Relaxed structures: HfZrSi2O8

One point defect at a time was put into HfZrSi2O8: Si vacancy (site 2 of 2); H interstitial. The perfect cell has 36 atoms. Its lattice was held, and the atoms relaxed.

A neutral Si vacancy (site 2 of 2) in HfZrSi2O8 (I-4m2), 36-atom cell, spin-polarized, relaxed in PBEsol (VASP):
{"group": "I-4m2", "cell": {"a": 6.59, "c": 17.92}, "sites": [["Hf", "2d", 0, 0.5, 0.75], ["Hf", "4f", 0, 0.5, 0.0858], ["O", "8i", 0, 0.1852, 0.1066], ["O", "8i", 0, 0.1861, 0.7728], ["O", "8i", 0, 0.1861, 0.4395], ["O", "8i", 0, 0.3152, 0.9772], ["O", "8i", 0, 0.3163, 0.6445], ["O", "8i", 0, 0.3186, 0.3155], ["Si", "2b", 0, 0, 0.5], ["Si", "4e", 0, 0, 0.1671], ["Si", "4f", 0, 0.5, 0.5831], ["Zr", "2a", 0, 0, 0], ["Zr", "4e", 0, 0, 0.3316]]}
